Relaxed structures: AgCuIn2Te4

In AgCuIn2Te4, every Ag atom was replaced by Li or Au. Each began in the structure of AgCuIn2Te4, and the atoms and the lattice relaxed within its symmetry.

AgCuIn2Te4 (I-42m), relaxed in LDA (VASP):
{"group": "I-42m", "cell": {"a": 6.259, "c": 12.396}, "sites": [["Ag", "2a", 0, 0, 0], ["Cu", "2b", 0, 0, 0.5], ["In", "4d", 0, 0.5, 0.25], ["Te", "8i", 0.2375, 0.2375, 0.6123]]}

AgCuIn2Te4 (I-42m), relaxed in r2SCAN+D3(BJ)-ATM (our DFT code):
{"group": "I-42m", "cell": {"a": 6.341, "c": 12.598}, "sites": [["Ag", "2a", 0, 0, 0], ["Cu", "2b", 0, 0, 0.5], ["In", "4d", 0, 0.5, 0.25], ["Te", "8i", 0.2364, 0.2364, 0.6147]]}

AgCuIn2Te4 (I-42m), relaxed in TM (VASP):
{"group": "I-42m", "cell": {"a": 6.32, "c": 12.521}, "sites": [["Ag", "2a", 0, 0, 0], ["Cu", "2b", 0, 0, 0.5], ["In", "4d", 0, 0.5, 0.25], ["Te", "8i", 0.2365, 0.2365, 0.6137]]}

AgCuIn2Te4 (I-42m), relaxed in B3LYP (our DFT code):
{"group": "I-42m", "cell": {"a": 6.486, "c": 12.999}, "sites": [["Ag", "2a", 0, 0, 0], ["Cu", "2b", 0, 0, 0.5], ["In", "4d", 0, 0.5, 0.25], ["Te", "8i", 0.2375, 0.2375, 0.6178]]}

AgCuIn2Te4 (I-42m), relaxed in rev-vdW-DF2 (CP2K):
{"group": "I-42m", "cell": {"a": 6.449, "c": 12.788}, "sites": [["Ag", "2a", 0, 0, 0], ["Cu", "2b", 0, 0, 0.5], ["In", "4d", 0, 0.5, 0.25], ["Te", "8i", 0.2369, 0.2369, 0.6138]]}

LiCuIn2Te4 (I-42m), relaxed in PBEsol (our DFT code):
{"group": "I-42m", "cell": {"a": 6.301, "c": 12.409}, "sites": [["Cu", "2b", 0, 0, 0.5], ["In", "4d", 0, 0.5, 0.25], ["Li", "2a", 0, 0, 0], ["Te", "8i", 0.2401, 0.2401, 0.6117]]}

LiCuIn2Te4 (I-42m), relaxed in r2SCAN+D3(BJ)-ATM (our DFT code):
{"group": "I-42m", "cell": {"a": 6.304, "c": 12.525}, "sites": [["Cu", "2b", 0, 0, 0.5], ["In", "4d", 0, 0.5, 0.25], ["Li", "2a", 0, 0, 0], ["Te", "8i", 0.241, 0.241, 0.6131]]}

LiCuIn2Te4 (I-42m), relaxed in TM (VASP):
{"group": "I-42m", "cell": {"a": 6.282, "c": 12.455}, "sites": [["Cu", "2b", 0, 0, 0.5], ["In", "4d", 0, 0.5, 0.25], ["Li", "2a", 0, 0, 0], ["Te", "8i", 0.2411, 0.2411, 0.6122]]}

LiCuIn2Te4 (I-42m), relaxed in B3LYP (our DFT code):
{"group": "I-42m", "cell": {"a": 6.435, "c": 12.9}, "sites": [["Cu", "2b", 0, 0, 0.5], ["In", "4d", 0, 0.5, 0.25], ["Li", "2a", 0, 0, 0], ["Te", "8i", 0.2427, 0.2427, 0.616]]}

AuCuIn2Te4 (I-42m), relaxed in LDA (VASP):
{"group": "I-42m", "cell": {"a": 6.245, "c": 12.406}, "sites": [["Au", "2a", 0, 0, 0], ["Cu", "2b", 0, 0, 0.5], ["In", "4d", 0, 0.5, 0.25], ["Te", "8i", 0.2386, 0.2386, 0.6114]]}

AuCuIn2Te4 (I-42m), relaxed in r2SCAN+D3(BJ)-ATM (our DFT code):
{"group": "I-42m", "cell": {"a": 6.317, "c": 12.567}, "sites": [["Au", "2a", 0, 0, 0], ["Cu", "2b", 0, 0, 0.5], ["In", "4d", 0, 0.5, 0.25], ["Te", "8i", 0.2386, 0.2386, 0.6131]]}

AuCuIn2Te4 (I-42m), relaxed in TM (VASP):
{"group": "I-42m", "cell": {"a": 6.299, "c": 12.492}, "sites": [["Au", "2a", 0, 0, 0], ["Cu", "2b", 0, 0, 0.5], ["In", "4d", 0, 0.5, 0.25], ["Te", "8i", 0.2385, 0.2385, 0.6123]]}

AuCuIn2Te4 (I-42m), relaxed in B3LYP (our DFT code):
{"group": "I-42m", "cell": {"a": 6.462, "c": 12.914}, "sites": [["Au", "2a", 0, 0, 0], ["Cu", "2b", 0, 0, 0.5], ["In", "4d", 0, 0.5, 0.25], ["Te", "8i", 0.2402, 0.2402, 0.6162]]}

AuCuIn2Te4 (I-42m), relaxed in rev-vdW-DF2 (CP2K):
{"group": "I-42m", "cell": {"a": 6.429, "c": 12.748}, "sites": [["Au", "2a", 0, 0, 0], ["Cu", "2b", 0, 0, 0.5], ["In", "4d", 0, 0.5, 0.25], ["Te", "8i", 0.2391, 0.2391, 0.6123]]}

AuCuIn2Te4 (I-42m), held on the lattice of AgCuIn2Te4, relaxed in r2SCAN (our DFT code):
{"group": "I-42m", "cell": {"a": 6.371, "c": 12.658}, "sites": [["Au", "2a", 0, 0, 0], ["Cu", "2b", 0, 0, 0.5], ["In", "4d", 0, 0.5, 0.25], ["Te", "8i", 0.239, 0.239, 0.6132]]}

AuCuIn2Te4 (I-42m), held on the lattice of AgCuIn2Te4, relaxed in PBEsol (our DFT code):
{"group": "I-42m", "cell": {"a": 6.321, "c": 12.506}, "sites": [["Au", "2a", 0, 0, 0], ["Cu", "2b", 0, 0, 0.5], ["In", "4d", 0, 0.5, 0.25], ["Te", "8i", 0.2389, 0.2389, 0.6114]]}

AuCuIn2Te4 (I-42m), held on the lattice of AgCuIn2Te4, relaxed in r2SCAN+D3(BJ)-ATM (our DFT code):
{"group": "I-42m", "cell": {"a": 6.341, "c": 12.599}, "sites": [["Au", "2a", 0, 0, 0], ["Cu", "2b", 0, 0, 0.5], ["In", "4d", 0, 0.5, 0.25], ["Te", "8i", 0.2388, 0.2388, 0.6131]]}

AuCuIn2Te4 (I-42m), held on the lattice of AgCuIn2Te4, relaxed in TM (VASP):
{"group": "I-42m", "cell": {"a": 6.319, "c": 12.523}, "sites": [["Au", "2a", 0, 0, 0], ["Cu", "2b", 0, 0, 0.5], ["In", "4d", 0, 0.5, 0.25], ["Te", "8i", 0.2385, 0.2385, 0.6123]]}

AuCuIn2Te4 (I-42m), held on the lattice of AgCuIn2Te4, relaxed in HSE06 (VASP):
{"group": "I-42m", "cell": {"a": 6.362, "c": 12.743}, "sites": [["Au", "2a", 0, 0, 0], ["Cu", "2b", 0, 0, 0.5], ["In", "4d", 0, 0.5, 0.25], ["Te", "8i", 0.2408, 0.2408, 0.6152]]}
